Relaxed structures: C14H8ClNO2

Hydrostatic pressure was applied to C14H8ClNO2. The atoms and the lattice relaxed at each pressure.

C14H8ClNO2 (P212121), relaxed in rVV10 (our DFT code) (doubtful: two programs disagree under rVV10):
{"group": "P2_12_12_1", "cell": {"a": 6.734, "b": 7.409, "c": 21.54}, "sites": [["C", "4a", 0.0137, 0.5441, 0.5298], ["C", "4a", 0.0416, 0.1649, 0.7292], ["C", "4a", 0.0558, 0.0766, 0.6214], ["C", "4a", 0.0665, 0.131, 0.8465], ["C", "4a", 0.113, 0.5474, 0.6403], ["C", "4a", 0.1259, 0.7376, 0.365], ["C", "4a", 0.1406, 0.6345, 0.8864], ["C", "4a", 0.1481, 0.5056, 0.5777], ["C", "4a", 0.1482, 0.0916, 0.6792], ["C", "4a", 0.1556, 0.7202, 0.778], ["C", "4a", 0.1652, 0.129, 0.9556], ["C", "4a", 0.1783, 0.7267, 0.2944], ["C", "4a", 0.2051, 0.1725, 0.8938], ["C", "4a", 0.2465, 0.7046, 0.8361], ["Cl", "4a", 0.1277, 0.5992, 0.0585], ["H", "4a", 0.0483, 0.5109, 0.4818], ["H", "4a", 0.1001, 0.2518, 0.3413], ["H", "4a", 0.1385, 0.0192, 0.5827], ["H", "4a", 0.1996, 0.9547, 0.1855], ["H", "4a", 0.2099, 0.6252, 0.932], ["H", "4a", 0.2209, 0.512, 0.6759], ["H", "4a", 0.2284, 0.8379, 0.492], ["H", "4a", 0.238, 0.7773, 0.7393], ["N", "4a", 0.1397, 0.1868, 0.7876], ["O", "4a", 0.0285, 0.178, 0.1129], ["O", "4a", 0.0804, 0.6533, 0.2538]]}

C14H8ClNO2 (P212121), relaxed in r2SCAN+D4 (our DFT code):
{"group": "P2_12_12_1", "cell": {"a": 6.77, "b": 7.428, "c": 21.628}, "sites": [["C", "4a", 0.0105, 0.5487, 0.5313], ["C", "4a", 0.0418, 0.1676, 0.7302], ["C", "4a", 0.0545, 0.0798, 0.6236], ["C", "4a", 0.0679, 0.1345, 0.846], ["C", "4a", 0.1092, 0.551, 0.6408], ["C", "4a", 0.1281, 0.7352, 0.3641], ["C", "4a", 0.1403, 0.6354, 0.8838], ["C", "4a", 0.1435, 0.5103, 0.5787], ["C", "4a", 0.1468, 0.0958, 0.6806], ["C", "4a", 0.1536, 0.7214, 0.7766], ["C", "4a", 0.1661, 0.1328, 0.954], ["C", "4a", 0.1802, 0.7261, 0.2942], ["C", "4a", 0.205, 0.1757, 0.8928], ["C", "4a", 0.2444, 0.7047, 0.8338], ["Cl", "4a", 0.1356, 0.5926, 0.0596], ["H", "4a", 0.0452, 0.5159, 0.4839], ["H", "4a", 0.1036, 0.2531, 0.3388], ["H", "4a", 0.1359, 0.0232, 0.5852], ["H", "4a", 0.2022, 0.9486, 0.1866], ["H", "4a", 0.2101, 0.6247, 0.9286], ["H", "4a", 0.2159, 0.5153, 0.6758], ["H", "4a", 0.2282, 0.8344, 0.4898], ["H", "4a", 0.2345, 0.7775, 0.7381], ["N", "4a", 0.1395, 0.1893, 0.7878], ["O", "4a", 0.024, 0.1758, 0.1145], ["O", "4a", 0.0831, 0.6554, 0.254]]}

C14H8ClNO2 (P212121), relaxed in LDA (CP2K):
{"group": "P2_12_12_1", "cell": {"a": 6.637, "b": 7.108, "c": 21.181}, "sites": [["C", "4a", 0.0151, 0.5499, 0.5289], ["C", "4a", 0.0428, 0.1716, 0.7288], ["C", "4a", 0.0565, 0.0806, 0.6202], ["C", "4a", 0.0672, 0.1368, 0.8464], ["C", "4a", 0.1141, 0.5519, 0.6404], ["C", "4a", 0.1237, 0.7293, 0.3648], ["C", "4a", 0.1417, 0.6383, 0.8874], ["C", "4a", 0.1502, 0.0971, 0.6783], ["C", "4a", 0.1505, 0.5102, 0.5772], ["C", "4a", 0.1562, 0.7265, 0.7781], ["C", "4a", 0.166, 0.1353, 0.9564], ["C", "4a", 0.1754, 0.719, 0.2942], ["C", "4a", 0.2068, 0.1788, 0.894], ["C", "4a", 0.2481, 0.7098, 0.8365], ["Cl", "4a", 0.1235, 0.5933, 0.0578], ["H", "4a", 0.0508, 0.5182, 0.4797], ["H", "4a", 0.095, 0.2463, 0.3414], ["H", "4a", 0.1408, 0.0203, 0.5809], ["H", "4a", 0.1946, 0.9509, 0.1845], ["H", "4a", 0.2123, 0.6272, 0.9338], ["H", "4a", 0.2237, 0.5145, 0.6768], ["H", "4a", 0.2255, 0.8296, 0.4934], ["H", "4a", 0.2406, 0.7856, 0.7386], ["N", "4a", 0.141, 0.194, 0.7873], ["O", "4a", 0.0328, 0.1674, 0.1131], ["O", "4a", 0.0747, 0.6449, 0.2531]]}

C14H8ClNO2 (P212121), at 1.5 GPa, relaxed in r2SCAN+D3(BJ) (our DFT code):
{"group": "P2_12_12_1", "cell": {"a": 6.649, "b": 6.982, "c": 21.154}, "sites": [["C", "4a", 0.015, 0.5415, 0.5276], ["C", "4a", 0.0413, 0.1668, 0.729], ["C", "4a", 0.0551, 0.0784, 0.6197], ["C", "4a", 0.0658, 0.1318, 0.8473], ["C", "4a", 0.1171, 0.5489, 0.6392], ["C", "4a", 0.1213, 0.7371, 0.3655], ["C", "4a", 0.1435, 0.6366, 0.8875], ["C", "4a", 0.1491, 0.0939, 0.6778], ["C", "4a", 0.1519, 0.5048, 0.5759], ["C", "4a", 0.1581, 0.7213, 0.7775], ["C", "4a", 0.1668, 0.1269, 0.9575], ["C", "4a", 0.1748, 0.7251, 0.2943], ["C", "4a", 0.2072, 0.1715, 0.8949], ["C", "4a", 0.2499, 0.2937, 0.3361], ["Cl", "4a", 0.1221, 0.602, 0.0564], ["H", "4a", 0.0499, 0.507, 0.4792], ["H", "4a", 0.0948, 0.2501, 0.3409], ["H", "4a", 0.1383, 0.0206, 0.5802], ["H", "4a", 0.1968, 0.9518, 0.1837], ["H", "4a", 0.2137, 0.6282, 0.9334], ["H", "4a", 0.225, 0.8406, 0.4941], ["H", "4a", 0.2273, 0.5143, 0.6749], ["H", "4a", 0.2411, 0.7777, 0.7379], ["N", "4a", 0.1404, 0.1884, 0.7878], ["O", "4a", 0.0352, 0.1771, 0.1128], ["O", "4a", 0.0756, 0.6498, 0.2533]]}

C14H8ClNO2 (P212121), at 1.5 GPa, relaxed in rVV10 (our DFT code):
{"group": "P2_12_12_1", "cell": {"a": 6.659, "b": 7.01, "c": 21.192}, "sites": [["C", "4a", 0.0159, 0.539, 0.527], ["C", "4a", 0.0416, 0.1644, 0.7283], ["C", "4a", 0.0571, 0.0752, 0.6186], ["C", "4a", 0.0653, 0.1295, 0.8474], ["C", "4a", 0.1187, 0.5467, 0.639], ["C", "4a", 0.1204, 0.7393, 0.3656], ["C", "4a", 0.1423, 0.6338, 0.889], ["C", "4a", 0.1505, 0.0908, 0.6771], ["C", "4a", 0.1536, 0.5021, 0.5754], ["C", "4a", 0.1587, 0.7192, 0.7786], ["C", "4a", 0.1669, 0.1244, 0.958], ["C", "4a", 0.1736, 0.7267, 0.2942], ["C", "4a", 0.2075, 0.1691, 0.8952], ["C", "4a", 0.2497, 0.2961, 0.3376], ["Cl", "4a", 0.1188, 0.6061, 0.0559], ["H", "4a", 0.0502, 0.5045, 0.4782], ["H", "4a", 0.0937, 0.2528, 0.3427], ["H", "4a", 0.1414, 0.0172, 0.5789], ["H", "4a", 0.1949, 0.9556, 0.1833], ["H", "4a", 0.2119, 0.6252, 0.9353], ["H", "4a", 0.2244, 0.8431, 0.4948], ["H", "4a", 0.2296, 0.5125, 0.6749], ["H", "4a", 0.2429, 0.7761, 0.739], ["N", "4a", 0.1404, 0.1865, 0.7875], ["O", "4a", 0.0377, 0.1794, 0.1123], ["O", "4a", 0.0739, 0.6498, 0.2529]]}

C14H8ClNO2 (P212121), at 1.5 GPa, relaxed in r2SCAN+D4 (our DFT code):
{"group": "P2_12_12_1", "cell": {"a": 6.657, "b": 7.006, "c": 21.167}, "sites": [["C", "4a", 0.0144, 0.5421, 0.5278], ["C", "4a", 0.0411, 0.1674, 0.729], ["C", "4a", 0.0543, 0.0794, 0.6198], ["C", "4a", 0.0661, 0.1324, 0.8472], ["C", "4a", 0.1165, 0.5496, 0.6393], ["C", "4a", 0.1216, 0.737, 0.3653], ["C", "4a", 0.144, 0.6373, 0.8873], ["C", "4a", 0.1485, 0.0949, 0.6779], ["C", "4a", 0.1511, 0.5056, 0.576], ["C", "4a", 0.158, 0.7219, 0.7774], ["C", "4a", 0.1671, 0.1273, 0.9573], ["C", "4a", 0.1753, 0.7249, 0.2943], ["C", "4a", 0.2073, 0.1719, 0.8948], ["C", "4a", 0.2498, 0.2931, 0.3359], ["Cl", "4a", 0.1233, 0.6007, 0.0566], ["H", "4a", 0.0492, 0.5076, 0.4794], ["H", "4a", 0.0948, 0.2498, 0.3406], ["H", "4a", 0.1373, 0.0219, 0.5802], ["H", "4a", 0.1975, 0.9507, 0.1837], ["H", "4a", 0.2145, 0.6289, 0.9331], ["H", "4a", 0.2247, 0.8404, 0.4938], ["H", "4a", 0.2266, 0.515, 0.6749], ["H", "4a", 0.2407, 0.7781, 0.7377], ["N", "4a", 0.1403, 0.1889, 0.7877], ["O", "4a", 0.0349, 0.1771, 0.1131], ["O", "4a", 0.0763, 0.6498, 0.2532]]}

C14H8ClNO2 (P212121), at 3 GPa, relaxed in r2SCAN+D3(BJ) (our DFT code):
{"group": "P2_12_12_1", "cell": {"a": 6.588, "b": 6.752, "c": 20.892}, "sites": [["C", "4a", 0.016, 0.5406, 0.5258], ["C", "4a", 0.0404, 0.1713, 0.7282], ["C", "4a", 0.0529, 0.0823, 0.6175], ["C", "4a", 0.0652, 0.1347, 0.8478], ["C", "4a", 0.1173, 0.7346, 0.3658], ["C", "4a", 0.1207, 0.5524, 0.6385], ["C", "4a", 0.1479, 0.6418, 0.8892], ["C", "4a", 0.1488, 0.0979, 0.6761], ["C", "4a", 0.1553, 0.5056, 0.5744], ["C", "4a", 0.1612, 0.7259, 0.7777], ["C", "4a", 0.1684, 0.1266, 0.9591], ["C", "4a", 0.1721, 0.72, 0.2941], ["C", "4a", 0.2093, 0.1727, 0.8958], ["C", "4a", 0.2452, 0.2882, 0.3369], ["Cl", "4a", 0.1164, 0.6033, 0.0548], ["H", "4a", 0.0507, 0.5046, 0.4769], ["H", "4a", 0.0884, 0.244, 0.3413], ["H", "4a", 0.1363, 0.0243, 0.5771], ["H", "4a", 0.1954, 0.948, 0.1817], ["H", "4a", 0.2192, 0.6349, 0.9356], ["H", "4a", 0.2217, 0.8421, 0.4961], ["H", "4a", 0.2329, 0.519, 0.6745], ["H", "4a", 0.2445, 0.7823, 0.7373], ["N", "4a", 0.1408, 0.1927, 0.7876], ["O", "4a", 0.0418, 0.1744, 0.1125], ["O", "4a", 0.0722, 0.6416, 0.2525]]}

C14H8ClNO2 (P212121), at 3 GPa, relaxed in rVV10 (our DFT code):
{"group": "P2_12_12_1", "cell": {"a": 6.597, "b": 6.789, "c": 20.957}, "sites": [["C", "4a", 0.0171, 0.5388, 0.5255], ["C", "4a", 0.0405, 0.1685, 0.7276], ["C", "4a", 0.0546, 0.0795, 0.6166], ["C", "4a", 0.0645, 0.1324, 0.8478], ["C", "4a", 0.1166, 0.7367, 0.3659], ["C", "4a", 0.1224, 0.5505, 0.6384], ["C", "4a", 0.1469, 0.6395, 0.8904], ["C", "4a", 0.15, 0.0947, 0.6755], ["C", "4a", 0.1571, 0.5033, 0.5742], ["C", "4a", 0.1618, 0.7237, 0.7786], ["C", "4a", 0.1683, 0.1246, 0.9593], ["C", "4a", 0.171, 0.7221, 0.294], ["C", "4a", 0.2093, 0.1705, 0.8959], ["C", "4a", 0.2449, 0.2904, 0.3381], ["Cl", "4a", 0.1128, 0.6069, 0.0546], ["H", "4a", 0.0512, 0.5028, 0.4763], ["H", "4a", 0.0873, 0.2462, 0.3428], ["H", "4a", 0.139, 0.0212, 0.5762], ["H", "4a", 0.1936, 0.952, 0.1814], ["H", "4a", 0.2175, 0.6327, 0.9371], ["H", "4a", 0.2214, 0.844, 0.4965], ["H", "4a", 0.2353, 0.5172, 0.6746], ["H", "4a", 0.2464, 0.7806, 0.7383], ["N", "4a", 0.1407, 0.1904, 0.7873], ["O", "4a", 0.0438, 0.1766, 0.112], ["O", "4a", 0.0708, 0.6423, 0.2522]]}

C14H8ClNO2 (P212121), at 3 GPa, relaxed in r2SCAN+D4 (our DFT code):
{"group": "P2_12_12_1", "cell": {"a": 6.593, "b": 6.766, "c": 20.901}, "sites": [["C", "4a", 0.0154, 0.5409, 0.526], ["C", "4a", 0.04, 0.1716, 0.7282], ["C", "4a", 0.0522, 0.0827, 0.6177], ["C", "4a", 0.0655, 0.1352, 0.8477], ["C", "4a", 0.1175, 0.7344, 0.3657], ["C", "4a", 0.1201, 0.5529, 0.6386], ["C", "4a", 0.1482, 0.0984, 0.6762], ["C", "4a", 0.1483, 0.6421, 0.889], ["C", "4a", 0.1545, 0.5062, 0.5746], ["C", "4a", 0.1612, 0.7264, 0.7776], ["C", "4a", 0.1688, 0.1268, 0.9589], ["C", "4a", 0.1726, 0.7198, 0.294], ["C", "4a", 0.2094, 0.173, 0.8957], ["C", "4a", 0.2451, 0.288, 0.3367], ["Cl", "4a", 0.1173, 0.6024, 0.055], ["H", "4a", 0.0499, 0.5048, 0.4771], ["H", "4a", 0.0884, 0.244, 0.3411], ["H", "4a", 0.1355, 0.0248, 0.5772], ["H", "4a", 0.196, 0.9474, 0.1817], ["H", "4a", 0.2197, 0.6351, 0.9354], ["H", "4a", 0.2213, 0.842, 0.4959], ["H", "4a", 0.2322, 0.5196, 0.6745], ["H", "4a", 0.2443, 0.7828, 0.7372], ["N", "4a", 0.1406, 0.193, 0.7875], ["O", "4a", 0.0416, 0.1744, 0.1126], ["O", "4a", 0.0728, 0.6413, 0.2525]]}

C14H8ClNO2 (P212121), at 3 GPa, relaxed in HSE06+D3(BJ) (our DFT code):
{"group": "P2_12_12_1", "cell": {"a": 6.589, "b": 6.812, "c": 20.84}, "sites": [["C", "4a", 0.0148, 0.5407, 0.5263], ["C", "4a", 0.0406, 0.1711, 0.7279], ["C", "4a", 0.0526, 0.0821, 0.6172], ["C", "4a", 0.0658, 0.1348, 0.8473], ["C", "4a", 0.1186, 0.7338, 0.3653], ["C", "4a", 0.119, 0.5522, 0.6389], ["C", "4a", 0.147, 0.642, 0.8897], ["C", "4a", 0.148, 0.0971, 0.6759], ["C", "4a", 0.1539, 0.5057, 0.5749], ["C", "4a", 0.16, 0.7264, 0.7782], ["C", "4a", 0.1688, 0.1267, 0.9586], ["C", "4a", 0.1738, 0.7203, 0.2935], ["C", "4a", 0.2087, 0.173, 0.8954], ["C", "4a", 0.2465, 0.2877, 0.3374], ["Cl", "4a", 0.1193, 0.6028, 0.0554], ["H", "4a", 0.0488, 0.5044, 0.4772], ["H", "4a", 0.0902, 0.2432, 0.342], ["H", "4a", 0.1358, 0.024, 0.5768], ["H", "4a", 0.1966, 0.9492, 0.1815], ["H", "4a", 0.218, 0.6351, 0.9362], ["H", "4a", 0.2215, 0.8418, 0.4956], ["H", "4a", 0.2309, 0.5188, 0.675], ["H", "4a", 0.2432, 0.7834, 0.7379], ["N", "4a", 0.1407, 0.1928, 0.7872], ["O", "4a", 0.0393, 0.1741, 0.1132], ["O", "4a", 0.0743, 0.6432, 0.2521]]}

C14H8ClNO2 (P212121), at 4.5 GPa, relaxed in r2SCAN+D3(BJ) (our DFT code):
{"group": "P2_12_12_1", "cell": {"a": 6.541, "b": 6.58, "c": 20.709}, "sites": [["C", "4a", 0.0174, 0.5405, 0.5247], ["C", "4a", 0.0401, 0.1745, 0.7278], ["C", "4a", 0.052, 0.0847, 0.6162], ["C", "4a", 0.0648, 0.1369, 0.8481], ["C", "4a", 0.1145, 0.7323, 0.3662], ["C", "4a", 0.1233, 0.5554, 0.6382], ["C", "4a", 0.149, 0.1006, 0.6751], ["C", "4a", 0.1501, 0.6454, 0.8903], ["C", "4a", 0.1582, 0.507, 0.5737], ["C", "4a", 0.1629, 0.7293, 0.7777], ["C", "4a", 0.1692, 0.1267, 0.9602], ["C", "4a", 0.1701, 0.7161, 0.2939], ["C", "4a", 0.2105, 0.1738, 0.8965], ["C", "4a", 0.2424, 0.2844, 0.3373], ["Cl", "4a", 0.1115, 0.6036, 0.0539], ["H", "4a", 0.052, 0.5034, 0.4753], ["H", "4a", 0.0845, 0.2397, 0.3416], ["H", "4a", 0.1356, 0.0262, 0.5752], ["H", "4a", 0.1938, 0.9453, 0.1806], ["H", "4a", 0.2199, 0.8428, 0.4974], ["H", "4a", 0.2219, 0.6397, 0.937], ["H", "4a", 0.2369, 0.5226, 0.6744], ["H", "4a", 0.2466, 0.786, 0.7369], ["N", "4a", 0.1413, 0.1959, 0.7875], ["O", "4a", 0.0464, 0.1719, 0.112], ["O", "4a", 0.0697, 0.6352, 0.252]]}

C14H8ClNO2 (P212121), at 4.5 GPa, relaxed in rVV10 (our DFT code):
{"group": "P2_12_12_1", "cell": {"a": 6.556, "b": 6.626, "c": 20.786}, "sites": [["C", "4a", 0.018, 0.5392, 0.5244], ["C", "4a", 0.0396, 0.1725, 0.7272], ["C", "4a", 0.0524, 0.083, 0.6152], ["C", "4a", 0.064, 0.1354, 0.8481], ["C", "4a", 0.1141, 0.7338, 0.3661], ["C", "4a", 0.1248, 0.5539, 0.638], ["C", "4a", 0.1493, 0.0983, 0.6745], ["C", "4a", 0.1504, 0.6443, 0.8913], ["C", "4a", 0.1595, 0.5053, 0.5734], ["C", "4a", 0.1641, 0.7277, 0.7785], ["C", "4a", 0.1693, 0.1255, 0.9604], ["C", "4a", 0.1695, 0.7171, 0.2938], ["C", "4a", 0.2105, 0.1726, 0.8965], ["C", "4a", 0.2413, 0.2856, 0.3383], ["Cl", "4a", 0.1091, 0.6068, 0.0536], ["H", "4a", 0.0519, 0.502, 0.4749], ["H", "4a", 0.0827, 0.2406, 0.3427], ["H", "4a", 0.1367, 0.0248, 0.5742], ["H", "4a", 0.193, 0.9484, 0.18], ["H", "4a", 0.2193, 0.8442, 0.4978], ["H", "4a", 0.222, 0.6392, 0.9383], ["H", "4a", 0.2389, 0.5213, 0.6744], ["H", "4a", 0.2485, 0.7846, 0.7376], ["N", "4a", 0.1411, 0.1944, 0.7872], ["O", "4a", 0.048, 0.1737, 0.1116], ["O", "4a", 0.069, 0.6347, 0.2516]]}

C14H8ClNO2 (P212121), at 4.5 GPa, relaxed in r2SCAN+D4 (our DFT code):
{"group": "P2_12_12_1", "cell": {"a": 6.544, "b": 6.596, "c": 20.713}, "sites": [["C", "4a", 0.0167, 0.5406, 0.5248], ["C", "4a", 0.0399, 0.175, 0.7278], ["C", "4a", 0.0513, 0.0852, 0.6162], ["C", "4a", 0.0651, 0.1373, 0.848], ["C", "4a", 0.1148, 0.7319, 0.3661], ["C", "4a", 0.1227, 0.5557, 0.6382], ["C", "4a", 0.1486, 0.1011, 0.6751], ["C", "4a", 0.1507, 0.6457, 0.8902], ["C", "4a", 0.1573, 0.5071, 0.5737], ["C", "4a", 0.163, 0.7298, 0.7777], ["C", "4a", 0.1697, 0.1267, 0.96], ["C", "4a", 0.1703, 0.7162, 0.2939], ["C", "4a", 0.2106, 0.1741, 0.8963], ["C", "4a", 0.2421, 0.2841, 0.3372], ["Cl", "4a", 0.1126, 0.6034, 0.054], ["H", "4a", 0.0513, 0.5034, 0.4755], ["H", "4a", 0.0843, 0.2395, 0.3415], ["H", "4a", 0.1349, 0.0269, 0.5752], ["H", "4a", 0.1942, 0.9446, 0.1805], ["H", "4a", 0.2194, 0.843, 0.4973], ["H", "4a", 0.2228, 0.6398, 0.9369], ["H", "4a", 0.2363, 0.5231, 0.6744], ["H", "4a", 0.2465, 0.7864, 0.7368], ["N", "4a", 0.1411, 0.1963, 0.7874], ["O", "4a", 0.0462, 0.1718, 0.1122], ["O", "4a", 0.07, 0.6352, 0.2521]]}

C14H8ClNO2 (P212121), at 4.5 GPa, relaxed in LDA (CP2K):
{"group": "P2_12_12_1", "cell": {"a": 6.399, "b": 6.481, "c": 20.479}, "sites": [["C", "4a", 0.0146, 0.585, 0.9716], ["C", "4a", 0.0231, 0.636, 0.3841], ["C", "4a", 0.0286, 0.4896, 0.9115], ["C", "4a", 0.0408, 0.5808, 0.4562], ["C", "4a", 0.0702, 0.7894, 0.977], ["C", "4a", 0.0728, 0.9611, 0.1466], ["C", "4a", 0.1006, 0.5975, 0.858], ["C", "4a", 0.1096, 0.8138, 0.0979], ["C", "4a", 0.1209, 0.9193, 0.2109], ["C", "4a", 0.146, 0.8989, 0.9239], ["C", "4a", 0.1627, 0.801, 0.8644], ["C", "4a", 0.1918, 0.6239, 0.1117], ["C", "4a", 0.2074, 0.7306, 0.2261], ["C", "4a", 0.2418, 0.5886, 0.1768], ["Cl", "4a", 0.1472, 0.6437, 0.6967], ["H", "4a", 0.0176, 0.8283, 0.5925], ["H", "4a", 0.0448, 0.9989, 0.4869], ["H", "4a", 0.0891, 0.0324, 0.249], ["H", "4a", 0.1062, 0.5248, 0.8102], ["H", "4a", 0.195, 0.0591, 0.9292], ["H", "4a", 0.2241, 0.8864, 0.8228], ["H", "4a", 0.2255, 0.5084, 0.0745], ["H", "4a", 0.2434, 0.696, 0.2768], ["N", "4a", 0.0482, 0.8908, 0.037], ["O", "4a", 0.0841, 0.8002, 0.3619], ["O", "4a", 0.1242, 0.6835, 0.4988]]}
